Relaxed structures: TiN3Cl3

The amount of O in TiN3Cl3 was varied, by putting it in place of one Cl atom (site 3 of 3) in cells of 28 and 14 atoms. In each cell the atoms and the lattice relaxed.

TiN3Cl3 (P-1), relaxed in r2SCAN+D3(BJ)-ATM (our DFT code):
{"group": "P-1", "cell": {"a": 5.793, "b": 6.666, "c": 7.541, "alpha": 87.82, "beta": 82.82, "gamma": 78.94}, "sites": [["Cl", "2i", 0.1199, 0.1495, 0.2525], ["Cl", "2i", 0.2624, 0.5813, 0.3818], ["Cl", "2i", 0.3922, 0.732, 0.963], ["N", "2i", 0.1096, 0.3862, 0.8796], ["N", "2i", 0.2115, 0.2542, 0.7727], ["N", "2i", 0.3071, 0.1338, 0.6748], ["Ti", "2i", 0.2188, 0.4311, 0.1349]]}

TiN3Cl3 (P-1), relaxed in HSE06+D3 (VASP):
{"group": "P-1", "cell": {"a": 5.8, "b": 6.831, "c": 7.652, "alpha": 88.79, "beta": 83.25, "gamma": 78.59}, "sites": [["Cl", "2i", 0.1277, 0.1622, 0.2465], ["Cl", "2i", 0.2652, 0.5823, 0.3746], ["Cl", "2i", 0.3912, 0.7246, 0.9647], ["N", "2i", 0.1075, 0.3868, 0.8821], ["N", "2i", 0.2071, 0.2545, 0.7772], ["N", "2i", 0.3001, 0.1336, 0.6813], ["Ti", "2i", 0.2199, 0.4348, 0.1316]]}

O substituting for Cl (site 3 of 3) in TiN3Cl3 (P-1), 8.33% O, spin-polarized, relaxed in r2SCAN+D3(BJ) (our DFT code):
28
Lattice="-4.4339 6.7521 -0.0238 -4.6678 -0.129 7.3782 6.9032 6.7177 0.0507" pbc="T T T"
Cl -0.542 8.647 0.271
Cl 4.743 8.047 0.572
Ti 3.372 9.985 0.817
N 0.242 4.123 0.929
N 1.573 10.981 0.86
Ti 1.887 2.875 0.997
N -0.004 5.06 1.685
Cl -3.341 7.715 1.722
Cl 2.454 7.884 1.774
N 1.189 11.719 1.764
N -0.235 5.918 2.376
N 0.828 12.39 2.591
Cl -3.03 4.037 2.786
Cl -1.884 10.544 2.87
Cl -0.398 2.776 4.549
Cl 0.844 9.398 4.655
N -3.155 0.811 4.965
N -1.953 7.492 5
Cl 1.159 5.612 5.513
Cl -4.755 5.741 5.6
N -3.434 1.625 5.692
N -2.175 8.37 5.67
Ti -5.377 3.817 6.397
N -2.409 9.322 6.406
Ti -4.075 10.514 6.354
N -3.723 2.516 6.486
O -6.983 4.07 7.201
Cl -1.597 4.782 7.171

O substituting for Cl (site 3 of 3) in TiN3Cl3 (P-1), 8.33% O, spin-polarized, relaxed in rVV10 (our DFT code):
28
Lattice="-4.4734 6.6441 -0.0509 -4.7469 -0.1814 7.3524 6.9442 6.5962 -0.0474" pbc="T T T"
Cl -0.555 8.461 0.24
Cl 4.826 7.915 0.472
Ti 3.397 9.842 0.717
N 1.573 10.836 0.762
N 0.237 4.079 0.903
Ti 1.891 2.804 0.992
N -0.003 5.035 1.658
Cl -3.38 7.526 1.716
Cl 2.467 7.758 1.744
N 1.169 11.557 1.686
N -0.23 5.912 2.348
N 0.786 12.22 2.53
Cl -3.017 4.061 2.781
Cl -1.905 10.399 2.837
Cl 0.799 9.156 4.449
Cl -0.489 2.605 4.452
N -1.991 7.248 4.848
N -3.232 0.613 4.931
Cl 1.068 5.501 5.371
Cl -4.799 5.622 5.5
N -2.234 8.131 5.528
N -3.519 1.451 5.649
Ti -4.181 10.278 6.221
Ti -5.469 3.701 6.32
N -2.492 9.083 6.277
N -3.813 2.364 6.436
O -7.091 4.001 7.115
Cl -1.677 4.666 7.077

O substituting for Cl (site 3 of 3) in TiN3Cl3 (P-1), 8.33% O, spin-polarized, relaxed in r2SCAN+D3(BJ)-ATM (our DFT code):
28
Lattice="-4.4302 6.8035 -0.0276 -4.6683 -0.137 7.4153 6.912 6.7784 0.0499" pbc="T T T"
Cl -0.537 8.728 0.259
Cl 4.743 8.113 0.57
Ti 3.381 10.058 0.816
N 0.249 4.156 0.926
N 1.584 11.061 0.858
Ti 1.892 2.906 0.996
N 0.001 5.092 1.684
Cl -3.336 7.8 1.721
Cl 2.456 7.959 1.772
N 1.206 11.807 1.757
N -0.232 5.949 2.376
N 0.849 12.485 2.582
Cl -3.029 4.049 2.787
Cl -1.873 10.624 2.867
Cl -0.39 2.811 4.581
Cl 0.856 9.483 4.688
N -3.157 0.835 4.998
N -1.953 7.562 5.035
Cl 1.177 5.639 5.553
Cl -4.766 5.771 5.64
N -3.433 1.649 5.726
N -2.172 8.441 5.704
Ti -5.374 3.84 6.433
N -2.402 9.395 6.44
Ti -4.063 10.594 6.386
N -3.72 2.54 6.521
O -6.98 4.072 7.242
Cl -1.587 4.811 7.209

O substituting for Cl (site 3 of 3) in TiN3Cl3 (P-1), 8.33% O, spin-polarized, relaxed in HSE06+D3 (VASP):
28
Lattice="-4.4353 7.027 -0.1819 -4.7541 -0.362 7.6045 6.9235 7.0009 -0.2228" pbc="T T T"
Cl -0.567 9.092 -0.055
Cl 4.654 8.297 0.348
Ti 3.39 10.294 0.517
N 1.629 11.346 0.542
Ti 1.901 3.102 0.849
N 0.292 4.367 0.772
N 1.296 12.149 1.409
N 0.024 5.283 1.546
Cl -3.324 8.243 1.453
Cl 2.411 8.243 1.518
N -0.23 6.128 2.245
N 0.981 12.881 2.205
Cl -1.847 11.04 2.544
Cl -3.006 4.078 2.739
Cl 0.764 9.661 4.483
Cl -0.41 2.699 4.606
N -2.058 7.597 4.925
N -3.316 0.744 5.084
Cl 1.169 5.471 5.612
N -2.269 8.473 5.601
Cl -5.027 5.734 5.744
N -3.574 1.574 5.8
N -2.495 9.419 6.35
Ti -4.108 10.665 6.27
Ti -5.481 3.758 6.512
N -3.842 2.478 6.589
Cl -1.628 4.699 7.2
O -7.052 3.809 7.39

O substituting for Cl (site 3 of 3) in TiN3Cl3 (P-1), 16.7% O, spin-polarized, relaxed in r2SCAN+D3(BJ) (our DFT code) (doubtful):
14
Lattice="5.7647 -0.0788 0.0462 1.183 6.3744 0.0542 1.0308 -0.1002 7.3011" pbc="T T T"
Cl 3.984 1.61 0.464
Ti 2.137 3.076 0.901
N 6.054 3.952 0.939
Cl 1.128 1.034 1.496
N 5.706 4.764 1.795
N 5.381 5.508 2.576
Cl 2.612 3.799 2.912
Cl 5.298 2.477 4.596
N 2.498 0.587 4.831
N 2.287 1.394 5.603
Cl 6.733 5.298 5.61
N 2.036 2.267 6.407
Ti 5.78 3.505 6.532
O 4.215 4.095 7.149

O substituting for Cl (site 3 of 3) in TiN3Cl3 (P-1), 16.7% O, spin-polarized, relaxed in rVV10 (our DFT code):
14
Lattice="5.8017 -0.0575 -0.0853 1.2146 6.4072 -0.0967 0.8703 -0.2369 7.0895" pbc="T T T"
Cl 4.054 1.583 0.355
N 6.099 4.028 0.726
Ti 2.18 3.075 0.767
Cl 1.238 1.082 1.643
N 5.776 4.873 1.57
N 5.478 5.664 2.34
Cl 2.691 3.961 2.739
Cl 5.143 2.282 4.165
N 2.288 0.394 4.592
Cl 6.568 5.185 5.182
N 2.088 1.252 5.33
N 1.842 2.164 6.113
Ti 5.669 3.323 6.09
O 4.09 3.923 6.739

O substituting for Cl (site 3 of 3) in TiN3Cl3 (P-1), 16.7% O, spin-polarized, relaxed in r2SCAN+D3(BJ)-ATM (our DFT code):
14
Lattice="5.7653 -0.0741 0.0513 1.1891 6.422 0.0525 1.0371 -0.1033 7.336" pbc="T T T"
Cl 3.988 1.633 0.462
Ti 2.141 3.097 0.903
N 6.057 3.98 0.944
Cl 1.131 1.055 1.495
N 5.713 4.799 1.795
N 5.391 5.548 2.572
Cl 2.615 3.82 2.915
Cl 5.308 2.505 4.633
N 2.503 0.604 4.868
N 2.293 1.412 5.639
Cl 6.74 5.328 5.651
N 2.044 2.286 6.442
Ti 5.79 3.53 6.571
O 4.225 4.116 7.189
